Relaxed structures: AuCd

One point defect at a time was put into AuCd: Cd vacancy; Au vacancy; Cd-on-Au antisite. The perfect cell has 32 atoms. Its lattice was held, and the atoms relaxed.

AuCd (R-3m), relaxed in PBEsol (GPAW):
{"group": "R-3m", "cell": {"a": 3.013, "c": 13.959}, "sites": [["Au", "3b", 0, 0, 0.5], ["Cd", "3a", 0, 0, 0]]}

A neutral Cd vacancy in AuCd (R-3m), 32-atom cell, relaxed in PBEsol (GPAW):
{"group": "R-3m", "cell": {"a": 12.053, "c": 13.959}, "sites": [["Au", "3b", 0, 0, 0.5], ["Au", "9d", 0, 0.5, 0.5], ["Au", "18g", 0, 0.2526, 0.5], ["Au", "18h", 0.081, 0.1621, 0.167], ["Cd", "9e", 0, 0.5, 0], ["Cd", "18f", 0, 0.2416, 0], ["Cd", "18h", 0.0843, 0.1687, 0.6653]]}

A neutral Au vacancy in AuCd (R-3m), 32-atom cell, relaxed in PBEsol (GPAW):
{"group": "R-3m", "cell": {"a": 12.053, "c": 13.959}, "sites": [["Au", "9d", 0, 0.5, 0.5], ["Au", "18g", 0, 0.2479, 0.5], ["Au", "18h", 0.0833, 0.1666, 0.1669], ["Cd", "3a", 0, 0, 0], ["Cd", "9e", 0, 0.5, 0], ["Cd", "18f", 0, 0.2508, 0], ["Cd", "18h", 0.0816, 0.1631, 0.6628]]}

A neutral Cd-on-Au antisite in AuCd (R-3m), 32-atom cell, relaxed in PBEsol (GPAW):
{"group": "R-3m", "cell": {"a": 12.053, "c": 13.959}, "sites": [["Au", "9d", 0, 0.5, 0.5], ["Au", "18g", 0, 0.247, 0.5], ["Au", "18h", 0.0844, 0.1688, 0.1647], ["Cd", "3a", 0, 0, 0], ["Cd", "3b", 0, 0, 0.5], ["Cd", "9e", 0, 0.5, 0], ["Cd", "18f", 0, 0.2511, 0], ["Cd", "18h", 0.0836, 0.1672, 0.6706]]}
